Relaxed structures: RhNiAl2

In RhNiAl2, every Ni atom was replaced by Cu or Pt. Each began in the structure of RhNiAl2, and the atoms and the lattice relaxed within its symmetry.

RhNiAl2 (started in Cmmm), relaxed in optPBE-vdW (VASP):
{"group": "P4/mmm", "cell": {"a": 4.223, "c": 2.925}, "sites": [["Al", "2f", 0, 0.5, 0], ["Ni", "1b", 0, 0, 0.5], ["Rh", "1d", 0.5, 0.5, 0.5]]}

RhNiAl2 (Cmmm), relaxed in r2SCAN (our DFT code):
{"group": "Cmmm", "cell": {"a": 5.842, "b": 5.943, "c": 2.907}, "sites": [["Al", "4e", 0.25, 0.25, 0], ["Ni", "2d", 0, 0, 0.5], ["Rh", "2c", 0, 0.5, 0.5]]}

RhNiAl2 (Cmmm), relaxed in HSE03 (our DFT code) (doubtful: it relaxed to a cell whose proportions differ from the given one's by over 8%):
{"group": "Cmmm", "cell": {"a": 5.644, "b": 6.198, "c": 2.879}, "sites": [["Al", "4e", 0.25, 0.25, 0], ["Ni", "2d", 0, 0, 0.5], ["Rh", "2c", 0, 0.5, 0.5]]}

RhNiAl2 (Cmmm), relaxed in HSE06 (our DFT code) (doubtful: it relaxed to a cell whose proportions differ from the given one's by over 8%):
{"group": "Cmmm", "cell": {"a": 5.637, "b": 6.199, "c": 2.876}, "sites": [["Al", "4e", 0.25, 0.25, 0], ["Ni", "2d", 0, 0, 0.5], ["Rh", "2c", 0, 0.5, 0.5]]}

RhNiAl2 (Cmmm), relaxed in LDA (SIESTA):
{"group": "Cmmm", "cell": {"a": 5.785, "b": 5.872, "c": 2.889}, "sites": [["Al", "4e", 0.25, 0.25, 0], ["Ni", "2d", 0, 0, 0.5], ["Rh", "2c", 0, 0.5, 0.5]]}

RhCuAl2 (P4/mmm), relaxed in PBEsol (our DFT code):
{"group": "P4/mmm", "cell": {"a": 4.188, "c": 2.977}, "sites": [["Al", "2f", 0, 0.5, 0], ["Cu", "1b", 0, 0, 0.5], ["Rh", "1d", 0.5, 0.5, 0.5]]}

RhCuAl2 (P4/mmm), relaxed in optPBE-vdW (VASP):
{"group": "P4/mmm", "cell": {"a": 4.244, "c": 3.017}, "sites": [["Al", "2f", 0, 0.5, 0], ["Cu", "1b", 0, 0, 0.5], ["Rh", "1d", 0.5, 0.5, 0.5]]}

RhCuAl2 (P4/mmm), relaxed in HSE03 (our DFT code):
{"group": "P4/mmm", "cell": {"a": 4.188, "c": 3.009}, "sites": [["Al", "2f", 0, 0.5, 0], ["Cu", "1b", 0, 0, 0.5], ["Rh", "1d", 0.5, 0.5, 0.5]]}

RhCuAl2 (started in P4/mmm), relaxed in HSE06 (our DFT code):
{"group": "Cmmm", "cell": {"a": 5.92, "b": 5.923, "c": 3.005}, "sites": [["Al", "4e", 0.25, 0.25, 0], ["Cu", "2d", 0, 0, 0.5], ["Rh", "2c", 0, 0.5, 0.5]]}

RhPtAl2 (P4/mmm), relaxed in PBEsol (our DFT code):
{"group": "P4/mmm", "cell": {"a": 4.04, "c": 3.359}, "sites": [["Al", "2f", 0, 0.5, 0], ["Pt", "1b", 0, 0, 0.5], ["Rh", "1d", 0.5, 0.5, 0.5]]}

RhPtAl2 (P4/mmm), relaxed in optPBE-vdW (VASP):
{"group": "P4/mmm", "cell": {"a": 4.094, "c": 3.395}, "sites": [["Al", "2f", 0, 0.5, 0], ["Pt", "1b", 0, 0, 0.5], ["Rh", "1d", 0.5, 0.5, 0.5]]}

RhPtAl2 (P4/mmm), relaxed in HSE03 (our DFT code):
{"group": "P4/mmm", "cell": {"a": 4.037, "c": 3.371}, "sites": [["Al", "2f", 0, 0.5, 0], ["Pt", "1b", 0, 0, 0.5], ["Rh", "1d", 0.5, 0.5, 0.5]]}

RhPtAl2 (P4/mmm), relaxed in HSE06 (our DFT code):
{"group": "P4/mmm", "cell": {"a": 4.035, "c": 3.369}, "sites": [["Al", "2f", 0, 0.5, 0], ["Pt", "1b", 0, 0, 0.5], ["Rh", "1d", 0.5, 0.5, 0.5]]}

RhPtAl2 (Cmmm), held on the lattice of RhNiAl2, relaxed in PBEsol (our DFT code):
{"group": "Cmmm", "cell": {"a": 5.876, "b": 5.904, "c": 2.898}, "sites": [["Al", "4e", 0.25, 0.25, 0], ["Pt", "2d", 0, 0, 0.5], ["Rh", "2c", 0, 0.5, 0.5]]}

RhPtAl2 (Cmmm), held on the lattice of RhNiAl2, relaxed in optPBE-vdW (VASP):
{"group": "Cmmm", "cell": {"a": 5.971, "b": 5.973, "c": 2.925}, "sites": [["Al", "4e", 0.25, 0.25, 0], ["Pt", "2d", 0, 0, 0.5], ["Rh", "2c", 0, 0.5, 0.5]]}

RhPtAl2 (Cmmm), held on the lattice of RhNiAl2, relaxed in r2SCAN (our DFT code):
{"group": "Cmmm", "cell": {"a": 5.871, "b": 5.909, "c": 2.908}, "sites": [["Al", "4e", 0.25, 0.25, 0], ["Pt", "2d", 0, 0, 0.5], ["Rh", "2c", 0, 0.5, 0.5]]}

RhPtAl2 (Cmmm), held on the lattice of RhNiAl2, relaxed in HSE03 (our DFT code) (doubtful: it relaxed to a cell whose proportions differ from the given one's by over 8%):
{"group": "Cmmm", "cell": {"a": 5.644, "b": 6.196, "c": 2.879}, "sites": [["Al", "4e", 0.25, 0.25, 0], ["Pt", "2d", 0, 0, 0.5], ["Rh", "2c", 0, 0.5, 0.5]]}

RhPtAl2 (Cmmm), held on the lattice of RhNiAl2, relaxed in HSE06 (our DFT code) (doubtful: it relaxed to a cell whose proportions differ from the given one's by over 8%):
{"group": "Cmmm", "cell": {"a": 5.637, "b": 6.199, "c": 2.876}, "sites": [["Al", "4e", 0.25, 0.25, 0], ["Pt", "2d", 0, 0, 0.5], ["Rh", "2c", 0, 0.5, 0.5]]}

RhPtAl2 (Cmmm), held on the lattice of RhNiAl2, relaxed in LDA (SIESTA):
{"group": "Cmmm", "cell": {"a": 5.786, "b": 5.87, "c": 2.889}, "sites": [["Al", "4e", 0.25, 0.25, 0], ["Pt", "2d", 0, 0, 0.5], ["Rh", "2c", 0, 0.5, 0.5]]}
